Relaxed structures: YNbSi

Films of YNbSi with (100) faces were cut to different thicknesses. Each has the bulk's composition, and bare surfaces. Indices refer to the conventional cell of the ordered crystal (P4/nmm). The in-plane lattice was held at the bulk's, and all atoms relaxed.

YNbSi (P4/nmm), relaxed in r2SCAN+D3(BJ):
{"group": "P4/nmm", "origin": 2, "cell": {"a": 3.992, "c": 7.712}, "sites": [["Nb", "2a", 0.25, 0.75, 0], ["Si", "2c", 0.25, 0.25, 0.2402], ["Y", "2c", 0.25, 0.25, 0.6475]]}

The (100) surface of YNbSi (P4/nmm), 5.9 Å film, relaxed in r2SCAN:
9
Lattice="4.0139 0 0 0 7.7528 0 0 0 16.963" pbc="T T F"
Y 0 5.078 6.471
Nb 2.007 0.039 6.603
Si 0 1.811 6.585
Y 2.007 2.737 8.481
Si 2.007 5.834 8.481
Nb 0 7.704 8.481
Nb 2.007 0.039 10.36
Si 0 1.811 10.378
Y 0 5.078 10.492

The (100) surface of YNbSi (P4/nmm), 5.9 Å film, relaxed in PBEsol:
9
Lattice="3.963 0 0 0 7.7047 0 0 0 16.963" pbc="T T F"
Y 0 5.03 6.504
Nb 1.982 0.032 6.641
Si 0 1.817 6.599
Y 1.982 2.746 8.481
Si 1.982 5.782 8.481
Nb 0 7.659 8.481
Nb 1.982 0.032 10.322
Si 0 1.817 10.364
Y 0 5.03 10.459

The (100) surface of YNbSi (P4/nmm), 5.9 Å film, relaxed in r2SCAN+D3(BJ):
9
Lattice="3.9917 0 0 0 7.712 0 0 0 16.963" pbc="T T F"
Y 0 5.044 6.458
Nb 1.996 0.035 6.592
Si 0 1.81 6.576
Y 1.996 2.728 8.481
Si 1.996 5.798 8.481
Nb 0 7.668 8.481
Nb 1.996 0.035 10.371
Si 0 1.81 10.387
Y 0 5.044 10.505

The (100) surface of YNbSi (P4/nmm), 7.9 Å film, relaxed in r2SCAN:
12
Lattice="4.0139 0 0 0 7.7528 0 0 0 18.9445" pbc="T T F"
Y 0 5.145 6.45
Nb 2.007 0.19 6.638
Si 0 1.903 6.593
Si 2.007 5.903 8.401
Y 2.007 2.763 8.488
Nb 0 7.739 8.525
Nb 2.007 0.014 10.419
Si 0 1.849 10.543
Y 0 4.99 10.457
Nb 0 7.563 12.307
Si 2.007 5.85 12.352
Y 2.007 2.608 12.495

The (100) surface of YNbSi (P4/nmm), 7.9 Å film, relaxed in PBEsol:
12
Lattice="3.963 0 0 0 7.7047 0 0 0 18.9445" pbc="T T F"
Y 0 5.07 6.505
Si 0 1.876 6.626
Nb 1.982 0.156 6.667
Si 1.982 5.841 8.424
Y 1.982 2.757 8.495
Nb 0 7.678 8.535
Nb 1.982 0.026 10.409
Y 0 4.948 10.45
Si 0 1.864 10.52
Si 1.982 5.829 12.319
Nb 0 7.548 12.277
Y 1.982 2.634 12.439

The (100) surface of YNbSi (P4/nmm), 7.9 Å film, relaxed in r2SCAN+D3(BJ):
12
Lattice="3.9917 0 0 0 7.712 0 0 0 18.9445" pbc="T T F"
Y 0 5.106 6.444
Nb 1.996 0.184 6.629
Si 0 1.901 6.591
Si 1.996 5.864 8.401
Y 1.996 2.752 8.491
Nb 0 7.701 8.522
Nb 1.996 0.011 10.422
Si 0 1.848 10.544
Y 0 4.96 10.453
Nb 0 7.528 12.316
Si 1.996 5.811 12.353
Y 1.996 2.606 12.501

The (100) surface of YNbSi (P4/nmm), 9.9 Å film, relaxed in r2SCAN:
15
Lattice="4.0139 0 0 0 7.7528 0 0 0 20.926" pbc="T T F"
Y 0 5.103 6.443
Nb 2.007 0.12 6.618
Si 0 1.824 6.57
Si 2.007 5.844 8.418
Y 2.007 2.72 8.459
Nb 0 7.694 8.536
Si 0 1.828 10.463
Y 0 4.983 10.463
Nb 2.007 7.721 10.463
Nb 0 7.694 12.39
Y 2.007 2.72 12.467
Si 2.007 5.844 12.508
Nb 2.007 0.12 14.308
Si 0 1.824 14.356
Y 0 5.103 14.483

The (100) surface of YNbSi (P4/nmm), 9.9 Å film, relaxed in PBEsol:
15
Lattice="3.963 0 0 0 7.7047 0 0 0 20.926" pbc="T T F"
Y 0 5.044 6.519
Si 0 1.808 6.615
Nb 1.982 0.088 6.655
Y 1.982 2.734 8.482
Si 1.982 5.805 8.455
Nb 0 7.658 8.555
Si 0 1.849 10.463
Y 0 4.953 10.463
Nb 1.982 7.689 10.463
Y 1.982 2.734 12.444
Nb 0 7.658 12.371
Si 1.982 5.805 12.471
Nb 1.982 0.088 14.271
Si 0 1.808 14.311
Y 0 5.044 14.407

The (100) surface of YNbSi (P4/nmm), 9.9 Å film, relaxed in r2SCAN+D3(BJ):
15
Lattice="3.9917 0 0 0 7.712 0 0 0 20.926" pbc="T T F"
Y 0 5.064 6.44
Nb 1.996 0.113 6.609
Si 0 1.825 6.573
Si 1.996 5.808 8.419
Y 1.996 2.714 8.468
Nb 0 7.659 8.532
Si 0 1.825 10.463
Y 0 4.954 10.463
Nb 1.996 7.675 10.463
Nb 0 7.659 12.394
Y 1.996 2.714 12.458
Si 1.996 5.808 12.507
Nb 1.996 0.113 14.317
Si 0 1.825 14.353
Y 0 5.064 14.486

The (100) surface of YNbSi (P4/nmm), 11.9 Å film, relaxed in r2SCAN:
18
Lattice="4.0139 0 0 0 7.7528 0 0 0 22.9075" pbc="T T F"
Y 0 5.171 6.427
Nb 2.007 0.173 6.618
Si 0 1.885 6.568
Y 2.007 2.777 8.442
Si 2.007 5.907 8.411
Nb 0 7.748 8.529
Nb 2.007 0.012 10.48
Si 0 1.88 10.472
Y 0 5.031 10.455
Si 2.007 5.872 12.435
Nb 0 7.741 12.427
Y 2.007 2.722 12.452
Nb 2.007 0.005 14.378
Si 0 1.846 14.496
Y 0 4.976 14.466
Si 2.007 5.868 16.34
Nb 0 7.58 16.289
Y 2.007 2.582 16.48

The (100) surface of YNbSi (P4/nmm), 11.9 Å film, relaxed in PBEsol:
18
Lattice="3.963 0 0 0 7.7047 0 0 0 22.9075" pbc="T T F"
Y 0 5.086 6.519
Si 0 1.867 6.64
Nb 1.982 0.135 6.68
Y 1.982 2.772 8.492
Si 1.982 5.844 8.459
Nb 0 7.688 8.561
Nb 1.982 0.018 10.487
Si 0 1.872 10.488
Y 0 4.983 10.473
Y 1.982 2.721 12.435
Si 1.982 5.832 12.42
Nb 0 7.687 12.421
Nb 1.982 0.017 14.346
Si 0 1.86 14.448
Y 0 4.933 14.415
Nb 0 7.57 16.227
Si 1.982 5.837 16.267
Y 1.982 2.619 16.388

The (100) surface of YNbSi (P4/nmm), 11.9 Å film, relaxed in r2SCAN+D3(BJ):
18
Lattice="3.9917 0 0 0 7.712 0 0 0 22.9075" pbc="T T F"
Y 0 5.128 6.43
Nb 1.996 0.167 6.616
Si 0 1.885 6.575
Si 1.996 5.868 8.416
Y 1.996 2.767 8.455
Nb 0 7.709 8.531
Nb 1.996 0.009 10.481
Si 0 1.876 10.475
Y 0 4.999 10.457
Si 1.996 5.836 12.433
Nb 0 7.703 12.426
Y 1.996 2.713 12.45
Nb 1.996 0.003 14.377
Si 0 1.844 14.491
Y 0 4.945 14.452
Si 1.996 5.827 16.333
Nb 0 7.545 16.292
Y 1.996 2.584 16.477
